Trigonal MgTa2C from first principles

This crystal was modelled from MgTi2C (R3m) by replacing Ti by Ta.

Method
We optimised the atoms and lattice with plane-wave r2SCAN in our DFT code, keeping the symmetry. For comparison we relaxed it with PBEsol (our DFT code).

Computing times, on virtual CPUs of a shared Intel Xeon server
Method | k-points | One run
r2SCAN (our DFT code) | 14×14×14 | 3.1 min on 1 CPU
PBEsol (our DFT code) | 14×14×14 | 61 s on 1 CPU
rSCAN (VASP) | 14×14×14 | not given
r2SCAN-L (VASP) | 14×14×14 | not given
HSE06 (our DFT code) | 11×11×11 | 67 s on 8 CPUs
HSEsol (our DFT code) | 11×11×11 | 50 s on 8 CPUs
RPA@r2SCAN (VASP) | n/a | not given
One run is the wall time to compute the 4-atom cell from scratch, at fixed geometry with those k-points, plus any analysis of its bands, orbitals and charges, which differs between methods. The RPA's time for a cell covers about twenty starts of its program, on the primitive cell and several k-meshes, which count as one run.

The formation energy's elemental references include diamond-cubic C. The plasma energy is the unscreened one, from the bands' slopes on the Fermi surface, which was sampled on a fine grid of its own, and not on the k-mesh. It is not the plasmon's energy, which is shifted by transitions between bands. Among metals that have been measured, Drude fits to optical data mostly come within 10% of such values for simple and noble metals. They are up to about 40% lower for transition metals and their compounds, and lower still for strongly correlated ones. The mean over directions is a root mean square. Spin-orbit coupling can matter with Ta: in tests on metals with 5d elements, it lowered the plasma energy by 5% typically and 17% at most. The resistivity is only the part that phonons cause in a perfect, ordered crystal, by the Boltzmann equation with harmonic phonons and no thermal expansion. In tests, half of 74 compounds measured 1.1 to 2 times r2SCAN's value, or 1.2 to 2.1 times PBEsol's, in part from their defects. A quarter measured more, carbides often several times as much, and a few about a third less than was computed. Spin-orbit coupling is left out, and can matter with Ta: in tests with Ta, W, Re, Ir and Pt, leaving it out put the resistivity 4 to 36% low. The mean over directions is the inverse of the mean conductivity, and is near a polycrystal's value.

Structure
Trigonal, R3m (No. 160, hexagonal axes), with a = 3.108 Å, c = 22.454 Å
C 3a (0, 0, 0.1669)
Mg 3a (0, 0, 0.9996)
Ta 3a (0, 0, 0.7789), 3a (0, 0, 0.5543)

Properties
Method | Formation energy (eV/atom) | Volume per atom (Å³) | Resistivity from phonons at 300 K (mean over directions), in μΩ cm | Drude plasma energy (mean over directions), in eV
r2SCAN | −0.359 | 15.65 | 37.7 | 2.69
PBEsol | −0.327 | 15.44 | 42.4 | 2.25

It has no band gap in r2SCAN, and the states at the Fermi level are mainly Ta d. It has none in HSE06 or HSEsol either.

Stability
At 0 K, r2SCAN finds no imaginary vibration in a supercell of 500 atoms. The RPA's numerical error is about 5 meV per atom in a crystal with a clear gap and 15 in one without, or at times three times that, so it doesn't resolve smaller differences. In RPA@r2SCAN (VASP), at the r2SCAN geometry, this crystal's formation energy from the elements is −0.339 eV/atom.